Relaxed structures: CdZnSi2P4

In CdZnSi2P4, every Cd atom was replaced by Mg or Hg. Each began in the structure of CdZnSi2P4, and the atoms and the lattice relaxed within its symmetry.

CdZnSi2P4 (I-4), relaxed in r2SCAN (our DFT code):
{"group": "I-4", "cell": {"a": 5.526, "c": 10.515}, "sites": [["Cd", "2a", 0, 0, 0], ["P", "8g", 0.2184, 0.2384, 0.3696], ["Si", "2b", 0, 0, 0.5], ["Si", "2c", 0, 0.5, 0.25], ["Zn", "2d", 0, 0.5, 0.75]]}

CdZnSi2P4 (I-4), relaxed in PBEsol (our DFT code):
{"group": "I-4", "cell": {"a": 5.49, "c": 10.504}, "sites": [["Cd", "2a", 0, 0, 0], ["P", "8g", 0.2213, 0.2384, 0.3696], ["Si", "2b", 0, 0, 0.5], ["Si", "2c", 0, 0.5, 0.25], ["Zn", "2d", 0, 0.5, 0.75]]}

CdZnSi2P4 (I-4), relaxed in r2SCAN+D3(BJ) (our DFT code):
{"group": "I-4", "cell": {"a": 5.498, "c": 10.464}, "sites": [["Cd", "2a", 0, 0, 0], ["P", "8g", 0.2189, 0.2383, 0.3695], ["Si", "2b", 0, 0, 0.5], ["Si", "2c", 0, 0.5, 0.25], ["Zn", "2d", 0, 0.5, 0.75]]}

CdZnSi2P4 (I-4), relaxed in LDA (SIESTA):
{"group": "I-4", "cell": {"a": 5.474, "c": 10.494}, "sites": [["Cd", "2a", 0, 0, 0], ["P", "8g", 0.2228, 0.239, 0.3699], ["Si", "2b", 0, 0, 0.5], ["Si", "2c", 0, 0.5, 0.25], ["Zn", "2d", 0, 0.5, 0.75]]}

MgZnSi2P4 (I-4), relaxed in r2SCAN (our DFT code):
{"group": "I-4", "cell": {"a": 5.526, "c": 10.432}, "sites": [["Mg", "2a", 0, 0, 0], ["P", "8g", 0.2202, 0.2414, 0.3712], ["Si", "2b", 0, 0, 0.5], ["Si", "2c", 0, 0.5, 0.25], ["Zn", "2d", 0, 0.5, 0.75]]}

MgZnSi2P4 (I-4), relaxed in r2SCAN+D3(BJ) (our DFT code):
{"group": "I-4", "cell": {"a": 5.499, "c": 10.379}, "sites": [["Mg", "2a", 0, 0, 0], ["P", "8g", 0.2208, 0.2414, 0.3711], ["Si", "2b", 0, 0, 0.5], ["Si", "2c", 0, 0.5, 0.25], ["Zn", "2d", 0, 0.5, 0.75]]}

HgZnSi2P4 (I-4), relaxed in r2SCAN+D3(BJ) (our DFT code):
{"group": "I-4", "cell": {"a": 5.48, "c": 10.498}, "sites": [["Hg", "2a", 0, 0, 0], ["P", "8g", 0.2198, 0.2379, 0.3695], ["Si", "2b", 0, 0, 0.5], ["Si", "2c", 0, 0.5, 0.25], ["Zn", "2d", 0, 0.5, 0.75]]}

HgZnSi2P4 (I-4), relaxed in LDA (SIESTA):
{"group": "I-4", "cell": {"a": 5.464, "c": 10.522}, "sites": [["Hg", "2a", 0, 0, 0], ["P", "8g", 0.2228, 0.2381, 0.3696], ["Si", "2b", 0, 0, 0.5], ["Si", "2c", 0, 0.5, 0.25], ["Zn", "2d", 0, 0.5, 0.75]]}

MgZnSi2P4 (I-4), held on the lattice of CdZnSi2P4, relaxed in r2SCAN (our DFT code):
{"group": "I-4", "cell": {"a": 5.526, "c": 10.515}, "sites": [["Mg", "2a", 0, 0, 0], ["P", "8g", 0.2201, 0.2415, 0.3712], ["Si", "2b", 0, 0, 0.5], ["Si", "2c", 0, 0.5, 0.25], ["Zn", "2d", 0, 0.5, 0.75]]}

MgZnSi2P4 (I-4), held on the lattice of CdZnSi2P4, relaxed in PBEsol (our DFT code):
{"group": "I-4", "cell": {"a": 5.49, "c": 10.504}, "sites": [["Mg", "2a", 0, 0, 0], ["P", "8g", 0.2217, 0.2404, 0.3706], ["Si", "2b", 0, 0, 0.5], ["Si", "2c", 0, 0.5, 0.25], ["Zn", "2d", 0, 0.5, 0.75]]}

MgZnSi2P4 (I-4), held on the lattice of CdZnSi2P4, relaxed in r2SCAN+D3(BJ) (our DFT code):
{"group": "I-4", "cell": {"a": 5.498, "c": 10.464}, "sites": [["Mg", "2a", 0, 0, 0], ["P", "8g", 0.2207, 0.2414, 0.3711], ["Si", "2b", 0, 0, 0.5], ["Si", "2c", 0, 0.5, 0.25], ["Zn", "2d", 0, 0.5, 0.75]]}
